Crystal record: TaSnS2Se2 (P-3m1)

The starting structure is that of SnS2 (P-3m1), with 1/2 of the Sn replaced by Ta and 1/2 of the S replaced by Se in one ordered arrangement.

How was it computed?
Our DFT code relaxed the cell in rVV10, with our DFT code's soft PAW datasets, plane waves to 420 eV, Gaussian smearing of 0.1 eV. That geometry also served for the hybrid HSE06 (our DFT code). A copy was also relaxed with r2SCAN+rVV10 (VASP).

Computing times, on virtual CPUs of a shared AMD EPYC server
Method | k-points | One run
rVV10 (our DFT code) | 12×12×3 | 34 s on 1 CPU
mBEEF (VASP) | 12×12×3 | not given
r2SCAN+rVV10 (VASP) | 12×12×3 | not given
HSE06 (our DFT code) | 10×10×3 | 72 s on 4 CPUs
RPA@r2SCAN (VASP) | n/a | not given
One run is the wall time to compute the 6-atom cell from scratch, at fixed geometry with those k-points, plus any analysis of its bands, orbitals and charges, which differs between methods. The RPA's time for a cell covers about twenty starts of its program, on the primitive cell and several k-meshes, which count as one run.

The formation energy's elemental references include the S8 molecule. HSE06 tends to make a metal's bands too wide and its moments too large, so a GGA is often nearer to measurement. The density of states is a broadened average over interpolated bands, and can be 20% or more from the value at the Fermi level itself. The geometry comes from the rVV10 functional, which tends to make lattice constants too large, by up to about 3%.

Where are the atoms?
Trigonal, P-3m1 (No. 164), with a = 3.647 Å, c = 12.077 Å
S 2d (2/3, 1/3, 0.3735)
Se 2d (1/3, 2/3, 0.1336)
Sn 1b (0, 0, 1/2)
Ta 1a (0, 0, 0)

What is known of its stability?
At 0 K, rVV10 finds no imaginary vibration at the zone centre. The RPA's numerical error is about 5 meV per atom in a crystal with a clear gap and 15 in one without, or at times three times that, so it doesn't resolve smaller differences. In RPA@r2SCAN (VASP), at the rVV10 geometry and so with some strain energy, this crystal's formation energy from the elements is −0.706 eV/atom.

What does the calculation predict?
Property | Method and value
Formation energy (eV/atom) | rVV10 gives −0.595, r2SCAN+rVV10 gives −0.730
Volume per atom (Å³) | rVV10 gives 23.18, r2SCAN+rVV10 gives 22.63
Density of states at E_F (states/eV per atom) | rVV10 gives 0.41, HSE06 gives 0.32, r2SCAN+rVV10 gives 0.35
Highest phonon at Γ (cm⁻¹) | rVV10 gives 337

It has no band gap in rVV10, and the states at the Fermi level are mainly Ta d. It has none in HSE06 either.